Relaxed structures: Ta3NbO10

In Ta3NbO10, every O atom was replaced by S or Se. Each began in the structure of Ta3NbO10, and the atoms and the lattice relaxed within its symmetry.

Ta3NbO10 (Pmm2), unstable to distortion according to a learned potential, relaxed in r2SCAN (VASP):
{"group": "Pmm2", "cell": {"a": 3.832, "b": 7.34, "c": 6.202}, "sites": [["Nb", "1b", 0, 0.5, 0.5274], ["O", "1a", 0, 0, 0.1185], ["O", "1b", 0, 0.5, 0.8679], ["O", "1c", 0.5, 0, 0.4321], ["O", "1d", 0.5, 0.5, 0.5647], ["O", "2g", 0, 0.1744, 0.7018], ["O", "2g", 0, 0.3016, 0.3285], ["O", "2h", 0.5, 0.2693, 0.0222], ["Ta", "1a", 0, 0, 0.4634], ["Ta", "2g", 0, 0.2513, 0.9974]]}

Ta3NbS10 (Pmm2), unstable to distortion according to a learned potential, relaxed in r2SCAN (VASP):
{"group": "Pmm2", "cell": {"a": 4.68, "b": 8.937, "c": 7.568}, "sites": [["Nb", "1b", 0, 0.5, 0.5276], ["S", "1a", 0, 0, 0.1121], ["S", "1b", 0, 0.5, 0.8509], ["S", "1c", 0.5, 0, 0.4383], ["S", "1d", 0.5, 0.5, 0.5409], ["S", "2g", 0, 0.1624, 0.7132], ["S", "2g", 0, 0.2799, 0.3394], ["S", "2h", 0.5, 0.2922, 0.0399], ["Ta", "1a", 0, 0, 0.441], ["Ta", "2g", 0, 0.2531, 0.9891]]}

Ta3NbS10 (Pmm2), unstable to distortion according to a learned potential, relaxed in PBE (VASP):
{"group": "Pmm2", "cell": {"a": 4.7, "b": 8.98, "c": 7.584}, "sites": [["Nb", "1b", 0, 0.5, 0.5265], ["S", "1a", 0, 0, 0.1126], ["S", "1b", 0, 0.5, 0.8491], ["S", "1c", 0.5, 0, 0.4388], ["S", "1d", 0.5, 0.5, 0.5374], ["S", "2g", 0, 0.1604, 0.7143], ["S", "2g", 0, 0.2788, 0.3398], ["S", "2h", 0.5, 0.292, 0.0391], ["Ta", "1a", 0, 0, 0.4423], ["Ta", "2g", 0, 0.2531, 0.9905]]}

Ta3NbSe10 (Pmm2), unstable to distortion according to a learned potential, relaxed in PBE (VASP):
{"group": "Pmm2", "cell": {"a": 4.926, "b": 9.436, "c": 8.011}, "sites": [["Nb", "1b", 0, 0.5, 0.5245], ["Se", "1a", 0, 0, 0.1107], ["Se", "1b", 0, 0.5, 0.8489], ["Se", "1c", 0.5, 0, 0.4377], ["Se", "1d", 0.5, 0.5, 0.5376], ["Se", "2g", 0, 0.1609, 0.7126], ["Se", "2g", 0, 0.2788, 0.3359], ["Se", "2h", 0.5, 0.2998, 0.0513], ["Ta", "1a", 0, 0, 0.4398], ["Ta", "2g", 0, 0.2529, 0.9876]]}
